Crystal record: Sc2TiPd (P4/mmm)

This crystal was derived from Sc2ZrPd (P4/mmm) by replacing Zr by Ti.

Method
The geometry is from r2SCAN (VASP, 450 eV cutoff) under symmetry constraints. Single-point runs followed with the hybrid N12-SX (VASP) and RPA@r2SCAN (VASP). Values from PBEsol (VASP) follow a separate relaxation.

Computing times, on virtual CPUs of a shared Intel Xeon server
Method | k-points | One run
r2SCAN (VASP) | 11×11×5 | 2 min on 1 CPU
PBEsol (VASP) | 11×11×5 | 49 s on 1 CPU
MS2 (VASP) | 11×11×5 | 4 min on 1 CPU
MS0 (VASP) | 11×11×5 | 7.7 min on 2 CPUs
N12-SX (VASP) | 10×10×4 | 6.1 min on 16 CPUs
RPA@r2SCAN (VASP) | n/a | 61 min on 16 CPUs
One run is the wall time to compute the 4-atom cell from scratch, at fixed geometry with those k-points, plus any analysis of its bands, orbitals and charges, which differs between methods. N12-SX (VASP) takes its exact exchange from every second k-point along each axis. The RPA's time for a cell covers about twenty starts of its program, on the primitive cell and several k-meshes, which count as one run.

A machine-learned potential finds that this structure, once disturbed, distorts and gains at least 28 meV per atom. The RPA's numerical error is about 5 meV per atom in a crystal with a clear gap and 15 in one without, or at times three times that, so it doesn't resolve smaller differences. N12-SX tends to make a metal's bands too wide and its moments too large, so a GGA is often nearer to measurement. N12-SX is a screened hybrid of the Minnesota family, on a nonseparable gradient form that was fitted to molecules and solids. The density of states is a broadened average over interpolated bands, and can be 20% or more from the value at the Fermi level itself.

Structure
The crystal is tetragonal (P4/mmm). Its primitive cell in POSCAR format:
Sc2TiPd
1.0
-3.2891 0 0
0 -3.2891 0
0 0 7.1145
Sc Ti Pd
2 1 1
Direct
0 0 0.2707
0 0 0.7293
0.5 0.5 0
0.5 0.5 0.5

Stability
At 0 K, PBEsol finds no imaginary vibration at the zone centre, though the machine-learned potential MACE-MPA-0 finds it unstable, with imaginary vibration in a supercell of 64 atoms (down to 107i cm⁻¹).

Properties
Property | r2SCAN | N12-SX | PBEsol | RPA@r2SCAN
Formation energy (eV/atom) | −0.381 | n/a | −0.367 | −0.374
Volume per atom (Å³) | 19.24 | n/a | 18.53 | n/a
Bulk modulus (GPa) | 94 | n/a | 97 | n/a
Density of states at E_F (states/eV per atom) | 1.13 | 0.72 | 1.19 | n/a
Shear modulus (GPa) | 43 | n/a | 44 | n/a
Debye temperature from elasticity (K) | 357 | n/a | 356 | n/a

It has no band gap in r2SCAN, and the states at the Fermi level are mainly Ti d and Sc d. It has none in N12-SX either. The machine-learned potential MACE-MPA-0 disagrees on the shear modulus, giving 21 GPa.